Relaxed structures: Hf6CN3

The amount of Zr in Hf6CN3 was varied, by putting it in place of one Hf atom (site 1 of 6) in cells of 20 and 10 atoms. In each cell the atoms and the lattice relaxed.

Hf6CN3 (Pm), relaxed in RPBE (SIESTA):
{"group": "Pm", "cell": {"a": 5.648, "b": 3.262, "c": 8.096, "beta": 103.43}, "sites": [["C", "1a", 0.3895, 0, 0.1687], ["Hf", "1a", 0.003, 0, 0.0012], ["Hf", "1a", 0.2215, 0, 0.664], ["Hf", "1a", 0.7779, 0, 0.3358], ["Hf", "1b", 0.2787, 0.5, 0.3357], ["Hf", "1b", 0.4987, 0.5, 0.0015], ["Hf", "1b", 0.7206, 0.5, 0.6638], ["N", "1a", 0.6121, 0, 0.8306], ["N", "1b", 0.109, 0.5, 0.8322], ["N", "1b", 0.8891, 0.5, 0.1666]]}

Zr substituting for Hf (site 1 of 6) in Hf6CN3 (Pm), 8.33% Zr, relaxed in r2SCAN (VASP):
20
Lattice="3.2244 1.3004 -5.4283 3.2244 -1.3004 5.4283 -3.2244 -8.0207 -0.0064" pbc="T T T"
Hf 0 -6.719 -5.422
Hf 1.612 -4.394 -3.926
C 0 -5.886 -3.335
N 3.224 -0.841 -2.103
Hf 1.616 -2.322 -1.517
Zr 0 -5.014 -1.201
Hf 3.224 -5.045 -1.209
N -1.629 -6.566 -0.605
N 1.629 -6.566 -0.605
Hf 0 -8.014 0.008
N 1.615 -1.478 0.592
N 4.834 -1.478 0.592
Hf 0 -2.971 1.21
Hf 3.224 -2.995 1.199
Hf 1.613 -5.694 1.502
C 0 -7.181 2.106
Hf -1.611 -8.658 2.702
Hf 1.611 -8.658 2.702
N 3.224 -2.147 3.323
Hf 1.608 -3.622 3.911

Zr substituting for Hf (site 1 of 6) in Hf6CN3 (Pm), 8.33% Zr, relaxed in PBEsol (VASP):
20
Lattice="3.2125 1.2958 -5.4077 3.2125 -1.2958 5.4077 -3.2125 -7.9489 0.004" pbc="T T T"
Hf 3.213 1.294 -5.4
Hf 1.606 -4.362 -3.909
C 0 -5.81 -3.307
N 3.213 -0.846 -2.1
Hf 1.61 -2.282 -1.502
Zr 0 -4.992 -1.191
Hf 3.213 -5.023 -1.199
N -1.621 -6.48 -0.589
N 1.621 -6.48 -0.589
Hf 0 -7.946 0.011
N 1.609 -1.486 0.59
N 4.816 -1.486 0.589
Hf 0 -2.921 1.213
Hf 3.213 -2.944 1.202
Hf 1.606 -5.658 1.499
C 0 -7.103 2.111
Hf -1.606 -8.593 2.703
Hf 1.606 -8.593 2.703
N 3.213 -2.149 3.304
Hf 1.602 -3.578 3.906

Zr substituting for Hf (site 1 of 6) in Hf6CN3 (Pm), 8.33% Zr, relaxed in RPBE (SIESTA):
20
Lattice="3.264 1.3164 -5.4953 3.264 -1.3164 5.4953 -3.264 -8.1117 -0.0047" pbc="T T T"
Hf 0 -6.791 -5.485
Hf 1.631 -4.445 -3.97
C 0 -5.942 -3.369
Hf 1.633 -7.437 -2.759
N 3.264 -0.857 -2.131
Hf 1.635 -2.351 -1.536
Zr 0 -5.082 -1.221
Hf 3.264 -5.101 -1.226
N -1.646 -6.626 -0.609
N 1.646 -6.626 -0.609
Hf 0 -8.103 0.011
N 1.634 -1.504 0.599
N 4.894 -1.504 0.599
Hf 0 -3.01 1.224
Hf 3.264 -3.029 1.215
Hf 1.633 -5.761 1.525
C 0 -7.256 2.136
Hf 1.631 -8.753 2.736
N 3.264 -2.179 3.361
Hf 1.629 -3.668 3.96

Zr substituting for Hf (site 1 of 6) in Hf6CN3 (Pm), 16.7% Zr, relaxed in r2SCAN (VASP) (doubtful):
10
Lattice="-3.2287 0 0 0 1.3036 -5.4376 0 -8.0342 -0.0049" pbc="T T T"
Hf 0 -6.727 -5.428
N -1.614 -0.177 -4.843
Hf 0 -1.683 -4.232
Hf -1.614 -4.407 -3.934
C 0 -5.896 -3.34
Hf -1.614 -7.368 -2.728
N 0 -0.841 -2.108
Hf -1.614 -2.314 -1.522
Zr 0 -5.031 -1.204
N -1.614 -6.592 -0.598

Zr substituting for Hf (site 1 of 6) in Hf6CN3 (Pm), 16.7% Zr, relaxed in PBEsol (VASP):
10
Lattice="-3.2164 0 0 0 1.2938 -5.413 0 -7.9614 -0.002" pbc="T T T"
Hf 0 -6.668 -5.407
N -1.608 -0.193 -4.82
Hf 0 -1.644 -4.204
Hf -1.608 -4.377 -3.923
C 0 -5.823 -3.318
Hf -1.608 -7.309 -2.712
N 0 -0.85 -2.103
Hf -1.608 -2.277 -1.504
Zr 0 -5.009 -1.202
N -1.608 -6.503 -0.59

Zr substituting for Hf (site 1 of 6) in Hf6CN3 (Pm), 16.7% Zr, relaxed in RPBE (SIESTA):
10
Lattice="-3.2677 0 0 0 1.3185 -5.5024 0 -8.1191 -0.0034" pbc="T T T"
Hf 0 -6.794 -5.49
N -1.634 -0.187 -4.901
Hf 0 -1.701 -4.282
Hf -1.634 -4.454 -3.978
C 0 -5.947 -3.373
Hf -1.634 -7.441 -2.76
N 0 -0.858 -2.135
Hf -1.634 -2.344 -1.538
Zr 0 -5.096 -1.223
N -1.634 -6.642 -0.604
